Relaxed structures: Zr3S3Se2Te

In Zr3S3Se2Te, every Zr atom was replaced by Ti, Sn or Hf. Each began in the structure of Zr3S3Se2Te, and the atoms and the lattice relaxed within its symmetry.

Ti3S3Se2Te (P3m1), relaxed in r2SCAN+D3(BJ) (VASP):
{"group": "P3m1", "cell": {"a": 3.498, "c": 18.044}, "sites": [["S", "1a", 0, 0, 0.2397], ["S", "1a", 0, 0, 0.9284], ["S", "1c", "2/3", "1/3", 0.0802], ["Se", "1c", "2/3", "1/3", 0.4004], ["Se", "1c", "2/3", "1/3", 0.7671], ["Te", "1a", 0, 0, 0.5812], ["Ti", "1b", "1/3", "2/3", 0.0046], ["Ti", "1b", "1/3", "2/3", 0.3128], ["Ti", "1b", "1/3", "2/3", 0.6856]]}

Ti3S3Se2Te (P3m1), relaxed in rev-vdW-DF2 (VASP):
{"group": "P3m1", "cell": {"a": 3.476, "c": 18.046}, "sites": [["S", "1a", 0, 0, 0.2378], ["S", "1a", 0, 0, 0.927], ["S", "1c", "2/3", "1/3", 0.0813], ["Se", "1c", "2/3", "1/3", 0.4015], ["Se", "1c", "2/3", "1/3", 0.7696], ["Te", "1a", 0, 0, 0.58], ["Ti", "1b", "1/3", "2/3", 0.0045], ["Ti", "1b", "1/3", "2/3", 0.3119], ["Ti", "1b", "1/3", "2/3", 0.6863]]}

Sn3S3Se2Te (P3m1), relaxed in r2SCAN+D3(BJ) (VASP):
{"group": "P3m1", "cell": {"a": 3.782, "c": 18.551}, "sites": [["S", "1a", 0, 0, 0.2394], ["S", "1a", 0, 0, 0.9285], ["S", "1c", "2/3", "1/3", 0.0817], ["Se", "1c", "2/3", "1/3", 0.4019], ["Se", "1c", "2/3", "1/3", 0.7667], ["Sn", "1b", "1/3", "2/3", 0.0053], ["Sn", "1b", "1/3", "2/3", 0.3162], ["Sn", "1b", "1/3", "2/3", 0.6812], ["Te", "1a", 0, 0, 0.5791]]}

Sn3S3Se2Te (P3m1), relaxed in rev-vdW-DF2 (VASP):
{"group": "P3m1", "cell": {"a": 3.803, "c": 18.274}, "sites": [["S", "1a", 0, 0, 0.2361], ["S", "1a", 0, 0, 0.926], ["S", "1c", "2/3", "1/3", 0.0846], ["Se", "1c", "2/3", "1/3", 0.4047], ["Se", "1c", "2/3", "1/3", 0.7706], ["Sn", "1b", "1/3", "2/3", 0.0057], ["Sn", "1b", "1/3", "2/3", 0.3156], ["Sn", "1b", "1/3", "2/3", 0.6823], ["Te", "1a", 0, 0, 0.5745]]}

Hf3S3Se2Te (P3m1), relaxed in r2SCAN+D3(BJ) (VASP):
{"group": "P3m1", "cell": {"a": 3.707, "c": 18.465}, "sites": [["Hf", "1b", "1/3", "2/3", 0.0043], ["Hf", "1b", "1/3", "2/3", 0.3169], ["Hf", "1b", "1/3", "2/3", 0.6814], ["S", "1a", 0, 0, 0.2428], ["S", "1a", 0, 0, 0.9287], ["S", "1c", "2/3", "1/3", 0.0798], ["Se", "1c", "2/3", "1/3", 0.4033], ["Se", "1c", "2/3", "1/3", 0.764], ["Te", "1a", 0, 0, 0.5788]]}

Hf3S3Se2Te (P3m1), relaxed in rev-vdW-DF2 (VASP):
{"group": "P3m1", "cell": {"a": 3.69, "c": 18.383}, "sites": [["Hf", "1b", "1/3", "2/3", 0.0044], ["Hf", "1b", "1/3", "2/3", 0.3167], ["Hf", "1b", "1/3", "2/3", 0.6815], ["S", "1a", 0, 0, 0.2411], ["S", "1a", 0, 0, 0.9269], ["S", "1c", "2/3", "1/3", 0.0815], ["Se", "1c", "2/3", "1/3", 0.4054], ["Se", "1c", "2/3", "1/3", 0.7662], ["Te", "1a", 0, 0, 0.5762]]}

Ti3S3Se2Te (P3m1), held on the lattice of Zr3S3Se2Te, relaxed in r2SCAN+D3(BJ) (VASP):
{"group": "P3m1", "cell": {"a": 3.75, "c": 18.388}, "sites": [["S", "1a", 0, 0, 0.2482], ["S", "1a", 0, 0, 0.9344], ["S", "1c", "2/3", "1/3", 0.0721], ["Se", "1c", "2/3", "1/3", 0.395], ["Se", "1c", "2/3", "1/3", 0.7593], ["Te", "1a", 0, 0, 0.5881], ["Ti", "1b", "1/3", "2/3", 0.0035], ["Ti", "1b", "1/3", "2/3", 0.3135], ["Ti", "1b", "1/3", "2/3", 0.686]]}

Ti3S3Se2Te (P3m1), held on the lattice of Zr3S3Se2Te, relaxed in rev-vdW-DF2 (VASP):
{"group": "P3m1", "cell": {"a": 3.723, "c": 18.332}, "sites": [["S", "1a", 0, 0, 0.2472], ["S", "1a", 0, 0, 0.9322], ["S", "1c", "2/3", "1/3", 0.073], ["Se", "1c", "2/3", "1/3", 0.3974], ["Se", "1c", "2/3", "1/3", 0.7613], ["Te", "1a", 0, 0, 0.5862], ["Ti", "1b", "1/3", "2/3", 0.003], ["Ti", "1b", "1/3", "2/3", 0.3133], ["Ti", "1b", "1/3", "2/3", 0.6864]]}
